Crystal record: BaInAgSSe2 (Cmcm)

BaInAgSSe2 was modelled from BaYAgSSe2 (Cmcm) by replacing Y by In.

How was it computed?
The geometry is from HSE06 (our DFT code, 420 eV cutoff) under symmetry constraints. Values from r2SCAN (our DFT code) and the machine-learned potential MACE-MPA-0 follow a separate relaxation.

Computing times, on virtual CPUs of a shared AMD EPYC server
Method | k-points | One run
HSE06 (our DFT code) | 7×7×3 | 61 s on 8 CPUs
r2SCAN (our DFT code) | 7×7×3 | 2 min on 1 CPU
MS0 (VASP) | 7×7×3 | not given
rSCAN (VASP) | 7×7×3 | not given
RS-DDH (our DFT code) | 4×4×2 | 92 s on 2 CPUs
MACE-MPA-0 | n/a | under 1 s on 1 CPU
One run is the wall time to compute the 12-atom cell from scratch, at fixed geometry with those k-points, plus any analysis of its bands, orbitals and charges, which differs between methods. One run of RS-DDH (our DFT code) leaves out the run for its permittivity.

A machine-learned potential finds that this structure, once disturbed, distorts and gains at least 11 meV per atom. The formation energy's elemental references include the S8 molecule.

Where are the atoms?
{"space_group": "Cmcm (No. 63)", "abc_angstrom": [4.161, 13.602, 10.741], "angles": [90, 90, 90], "sites": [["S", "4c", 0, 0.072, 0.75], ["Se", "8f", 0, 0.6344, 0.0395], ["In", "4a", 0, 0, 0], ["Ag", "4c", 0, 0.5354, 0.25], ["Ba", "4c", 0, 0.2583, 0.25]]}

What does the calculation predict?
Property | HSE06 | r2SCAN | MACE-MPA-0
Band gap (eV) | 0.99 | 0.58 | n/a
Formation energy (eV/atom) | −1.042 | −1.110 | −0.904
Volume per atom (Å³) | 25.33 | 25.39 | 26.02
Bulk modulus (GPa) | n/a | n/a | 37
Harmonic-mean electron mass (m_e) | 0.150 | 0.137 | n/a

In HSE06 the gap is indirect. PBEsol in our DFT code disagrees on the band gap, giving 0.15 eV. Local-orbital optB88-vdW in the program CP2K disagrees on the band gap, giving 0.24 eV.

What is known of its stability?
At 0 K, PBEsol in our DFT code finds it unstable, with imaginary vibration at the zone centre (down to 41i cm⁻¹).